Relaxed structures: ZrTaPtZn

In ZrTaPtZn, every Zr atom was replaced by Ti, Lu or Hf. Each began in the structure of ZrTaPtZn, and the atoms and the lattice relaxed within its symmetry.

ZrTaPtZn (P4mm), unstable to distortion according to a learned potential, relaxed in PBE (VASP):
{"group": "P4mm", "cell": {"a": 3.454, "c": 5.918}, "sites": [["Pt", "1a", 0, 0, 0.4836], ["Ta", "1b", 0.5, 0.5, 0.2518], ["Zn", "1a", 0, 0, 0.0137], ["Zr", "1b", 0.5, 0.5, 0.7509]]}

TiTaPtZn (P4mm), unstable to distortion according to a learned potential, relaxed in PBEsol (GPAW):
{"group": "P4mm", "cell": {"a": 3.339, "c": 5.598}, "sites": [["Pt", "1a", 0, 0, 0.505], ["Ta", "1b", 0.5, 0.5, 0.2502], ["Ti", "1b", 0.5, 0.5, 0.7517], ["Zn", "1a", 0, 0, 0.9931]]}

HfTaPtZn (P4mm), unstable to distortion according to a learned potential, relaxed in PBEsol (GPAW):
{"group": "P4mm", "cell": {"a": 3.396, "c": 5.828}, "sites": [["Hf", "1b", 0.5, 0.5, 0.7484], ["Pt", "1a", 0, 0, 0.4932], ["Ta", "1b", 0.5, 0.5, 0.2483], ["Zn", "1a", 0, 0, 0.0102]]}

HfTaPtZn (P4mm), unstable to distortion according to a learned potential, relaxed in PBE (VASP):
{"group": "P4mm", "cell": {"a": 3.438, "c": 5.884}, "sites": [["Hf", "1b", 0.5, 0.5, 0.7472], ["Pt", "1a", 0, 0, 0.4948], ["Ta", "1b", 0.5, 0.5, 0.2481], ["Zn", "1a", 0, 0, 0.0099]]}

LuTaPtZn (P4mm), held on the lattice of ZrTaPtZn, relaxed in r2SCAN (VASP):
{"group": "P4mm", "cell": {"a": 3.444, "c": 5.862}, "sites": [["Lu", "1b", 0.5, 0.5, 0.7515], ["Pt", "1a", 0, 0, 0.4768], ["Ta", "1b", 0.5, 0.5, 0.252], ["Zn", "1a", 0, 0, 0.0196]]}

LuTaPtZn (P4mm), held on the lattice of ZrTaPtZn, relaxed in PBEsol (GPAW):
{"group": "P4mm", "cell": {"a": 3.417, "c": 5.813}, "sites": [["Lu", "1b", 0.5, 0.5, 0.7519], ["Pt", "1a", 0, 0, 0.4781], ["Ta", "1b", 0.5, 0.5, 0.2517], ["Zn", "1a", 0, 0, 0.0183]]}
